Relaxed structures: Sc3In2AlN6

In Sc3In2AlN6, every Al atom was replaced by Ga or Y. Each began in the structure of Sc3In2AlN6, and the atoms and the lattice relaxed within its symmetry.

Sc3In2AlN6 (P-3m1), relaxed in PBEsol (our DFT code):
{"group": "P-3m1", "cell": {"a": 3.178, "c": 15.301}, "sites": [["Al", "1a", 0, 0, 0], ["In", "2d", "1/3", "2/3", 0.6715], ["N", "2c", 0, 0, 0.2383], ["N", "2d", "1/3", "2/3", 0.4187], ["N", "2d", "1/3", "2/3", 0.9267], ["Sc", "1b", 0, 0, 0.5], ["Sc", "2d", "1/3", "2/3", 0.1571]]}

Sc3In2AlN6 (P-3m1), relaxed in r2SCAN+rVV10 (our DFT code):
{"group": "P-3m1", "cell": {"a": 3.181, "c": 15.358}, "sites": [["Al", "1a", 0, 0, 0], ["In", "2d", "1/3", "2/3", 0.6714], ["N", "2c", 0, 0, 0.239], ["N", "2d", "1/3", "2/3", 0.4181], ["N", "2d", "1/3", "2/3", 0.927], ["Sc", "1b", 0, 0, 0.5], ["Sc", "2d", "1/3", "2/3", 0.1572]]}

Sc3In2AlN6 (P-3m1), relaxed in LDA (CP2K):
{"group": "P-3m1", "cell": {"a": 3.159, "c": 15.183}, "sites": [["Al", "1a", 0, 0, 0], ["In", "2d", "1/3", "2/3", 0.6716], ["N", "2c", 0, 0, 0.2377], ["N", "2d", "1/3", "2/3", 0.419], ["N", "2d", "1/3", "2/3", 0.9267], ["Sc", "1b", 0, 0, 0.5], ["Sc", "2d", "1/3", "2/3", 0.1568]]}

Sc3In2GaN6 (P-3m1), relaxed in PBEsol (our DFT code):
{"group": "P-3m1", "cell": {"a": 3.203, "c": 15.294}, "sites": [["Ga", "1a", 0, 0, 0], ["In", "2d", "1/3", "2/3", 0.6708], ["N", "2c", 0, 0, 0.2393], ["N", "2d", "1/3", "2/3", 0.419], ["N", "2d", "1/3", "2/3", 0.9233], ["Sc", "1b", 0, 0, 0.5], ["Sc", "2d", "1/3", "2/3", 0.1583]]}

Sc3In2GaN6 (P-3m1), relaxed in r2SCAN+rVV10 (our DFT code):
{"group": "P-3m1", "cell": {"a": 3.205, "c": 15.353}, "sites": [["Ga", "1a", 0, 0, 0], ["In", "2d", "1/3", "2/3", 0.6708], ["N", "2c", 0, 0, 0.2399], ["N", "2d", "1/3", "2/3", 0.4185], ["N", "2d", "1/3", "2/3", 0.9237], ["Sc", "1b", 0, 0, 0.5], ["Sc", "2d", "1/3", "2/3", 0.1583]]}

Sc3In2YN6 (P-3m1), relaxed in PBEsol (our DFT code):
{"group": "P-3m1", "cell": {"a": 3.267, "c": 15.746}, "sites": [["In", "2d", "1/3", "2/3", 0.6641], ["N", "2c", 0, 0, 0.2497], ["N", "2d", "1/3", "2/3", 0.4224], ["N", "2d", "1/3", "2/3", 0.9089], ["Sc", "1b", 0, 0, 0.5], ["Sc", "2d", "1/3", "2/3", 0.1725], ["Y", "1a", 0, 0, 0]]}

Sc3In2YN6 (P-3m1), relaxed in r2SCAN+rVV10 (our DFT code):
{"group": "P-3m1", "cell": {"a": 3.275, "c": 15.817}, "sites": [["In", "2d", "1/3", "2/3", 0.6639], ["N", "2c", 0, 0, 0.2505], ["N", "2d", "1/3", "2/3", 0.4218], ["N", "2d", "1/3", "2/3", 0.9087], ["Sc", "1b", 0, 0, 0.5], ["Sc", "2d", "1/3", "2/3", 0.1728], ["Y", "1a", 0, 0, 0]]}

Sc3In2YN6 (P-3m1), relaxed in LDA (CP2K):
{"group": "P-3m1", "cell": {"a": 3.246, "c": 15.619}, "sites": [["In", "2d", "1/3", "2/3", 0.6642], ["N", "2c", 0, 0, 0.2492], ["N", "2d", "1/3", "2/3", 0.4227], ["N", "2d", "1/3", "2/3", 0.9089], ["Sc", "1b", 0, 0, 0.5], ["Sc", "2d", "1/3", "2/3", 0.1724], ["Y", "1a", 0, 0, 0]]}
